Monoclinic CuSnGeO5 from first principles

This crystal was derived from CdSnGeO5 (C2/c) by replacing Cd by Cu.

Method
VASP relaxed the cell in r2SCAN, with PBE PAW potentials (O, Cu, Ge_d, Sn_d), a 520 eV cutoff, Gaussian smearing of 0.02 eV. That geometry also served for the hybrid HSE06 (VASP). A copy was also relaxed with PBEsol (GPAW).

Computing times, on virtual CPUs of a shared Intel Xeon server
Method | k-points | One run
r2SCAN (VASP) | 5×5×4 | not given
r2SCAN (GPAW) | 5×5×4 | 11 min on 8 CPUs
PBEsol (GPAW) | 5×5×4 | 4.5 min on 8 CPUs
HSE06 (VASP) | 3×3×2 | not given
One run is the wall time to compute the 16-atom cell from scratch, at fixed geometry with those k-points, plus any analysis of its bands, orbitals and charges, which differs between methods.

Bulk CuSnGeO5 was computed with parallel spins. At its relaxed geometry under PBEsol, one antiparallel start ends within 15 meV per magnetic atom, so the true order is left open.

Properties
Method | Band gap (eV) | Formation energy (eV/atom) | Spin moment per atom (μB) | Volume per atom (Å³)
r2SCAN | 1.24 | −1.507 | 0.13 | 11.95
HSE06 | 3.42 | n/a | 0.12 | n/a
PBEsol | 0.35 | −1.324 | 0.12 | 11.97

In r2SCAN the valence edge is mainly O p and Cu d; the conduction edge is mainly Cu d. PBEsol+DMFT in the program w2dynamics has no result, as its Monte Carlo chains kept copper's hole in too low an orbital.

Stability
At 0 K, the machine-learned potential SevenNet-l3i5 finds no imaginary vibration in a supercell of 64 atoms.

Structure
The crystal is monoclinic (C2/c). Its primitive cell in POSCAR format:
CuSnGeO5
1.0
3.0374 -4.5605 -0.0277
3.0374 4.5605 -0.0277
-2.764 0 6.9282
O Ge Cu Sn
10 2 2 2
Direct
0.9049 0.0951 0.75
0.0951 0.9049 0.25
0.9755 0.35 0.1556
0.0245 0.65 0.8444
0.65 0.0245 0.3444
0.35 0.9755 0.6556
0.7551 0.5888 0.4428
0.2449 0.4112 0.5572
0.4112 0.2449 0.0572
0.5888 0.7551 0.9428
0.3078 0.6922 0.75
0.6922 0.3078 0.25
0.6942 0.3058 0.75
0.3058 0.6942 0.25
0 0 0.5
0 0 0